Relaxed structures: Au3Cu

The crystal structure of Au3Cu was changed from Pm-3m to P63/mmc, Pmmn or I4/mmm. The composition was held, and the atoms and the lattice relaxed within each structure's symmetry.

Au3Cu (Pm-3m), relaxed in r2SCAN (our DFT code):
{"group": "Pm-3m", "cell": {"a": 4.011}, "sites": [["Au", "3c", 0, 0.5, 0.5], ["Cu", "1a", 0, 0, 0]]}

Au3Cu (Pm-3m), relaxed in WC (GPAW):
{"group": "Pm-3m", "cell": {"a": 4.003}, "sites": [["Au", "3c", 0, 0.5, 0.5], ["Cu", "1a", 0, 0, 0]]}

Au3Cu (Pm-3m), relaxed in rMS-RPBEl (VASP):
{"group": "Pm-3m", "cell": {"a": 3.984}, "sites": [["Au", "3c", 0, 0.5, 0.5], ["Cu", "1a", 0, 0, 0]]}

Au3Cu (Pm-3m), relaxed in HSE06 (our DFT code):
{"group": "Pm-3m", "cell": {"a": 4.024}, "sites": [["Au", "3c", 0, 0.5, 0.5], ["Cu", "1a", 0, 0, 0]]}

Au3Cu (P63/mmc), relaxed in WC (GPAW):
{"group": "P6_3/mmc", "cell": {"a": 5.622, "c": 4.689}, "sites": [["Au", "6h", 0.1691, 0.3383, 0.75], ["Cu", "2c", "1/3", "2/3", 0.25]]}

Au3Cu (P63/mmc), relaxed in rMS-RPBEl (VASP):
{"group": "P6_3/mmc", "cell": {"a": 5.577, "c": 4.697}, "sites": [["Au", "6h", 0.1689, 0.3379, 0.75], ["Cu", "2c", "1/3", "2/3", 0.25]]}

Au3Cu (P63/mmc), relaxed in HSE06 (our DFT code):
{"group": "P6_3/mmc", "cell": {"a": 5.661, "c": 4.702}, "sites": [["Au", "6h", 0.169, 0.338, 0.75], ["Cu", "2c", "1/3", "2/3", 0.25]]}

Au3Cu (Pmmn), relaxed in WC (GPAW):
{"group": "Pmmn", "origin": 2, "cell": {"a": 4.674, "b": 5.604, "c": 4.909}, "sites": [["Au", "2b", 0.25, 0.75, 0.1563], ["Au", "4e", 0.25, 0.0014, 0.667], ["Cu", "2a", 0.25, 0.25, 0.1663]]}

Au3Cu (Pmmn), relaxed in rMS-RPBEl (VASP):
{"group": "Pmmn", "origin": 2, "cell": {"a": 4.682, "b": 5.571, "c": 4.866}, "sites": [["Au", "2b", 0.25, 0.75, 0.1587], ["Au", "4e", 0.25, 0.0016, 0.6678], ["Cu", "2a", 0.25, 0.25, 0.1666]]}

Au3Cu (I4/mmm), relaxed in r2SCAN (our DFT code):
{"group": "I4/mmm", "cell": {"a": 3.999, "c": 8.081}, "sites": [["Au", "2b", 0, 0, 0.5], ["Au", "4d", 0, 0.5, 0.25], ["Cu", "2a", 0, 0, 0]]}

Au3Cu (I4/mmm), relaxed in PBEsol (our DFT code):
{"group": "I4/mmm", "cell": {"a": 3.959, "c": 8.026}, "sites": [["Au", "2b", 0, 0, 0.5], ["Au", "4d", 0, 0.5, 0.25], ["Cu", "2a", 0, 0, 0]]}

Au3Cu (I4/mmm), relaxed in WC (GPAW):
{"group": "I4/mmm", "cell": {"a": 3.992, "c": 8.065}, "sites": [["Au", "2b", 0, 0, 0.5], ["Au", "4d", 0, 0.5, 0.25], ["Cu", "2a", 0, 0, 0]]}

Au3Cu (I4/mmm), relaxed in rMS-RPBEl (VASP):
{"group": "I4/mmm", "cell": {"a": 3.965, "c": 8.072}, "sites": [["Au", "2b", 0, 0, 0.5], ["Au", "4d", 0, 0.5, 0.25], ["Cu", "2a", 0, 0, 0]]}

Au3Cu (I4/mmm), relaxed in HSE06 (our DFT code):
{"group": "I4/mmm", "cell": {"a": 4.0, "c": 8.157}, "sites": [["Au", "2b", 0, 0, 0.5], ["Au", "4d", 0, 0.5, 0.25], ["Cu", "2a", 0, 0, 0]]}
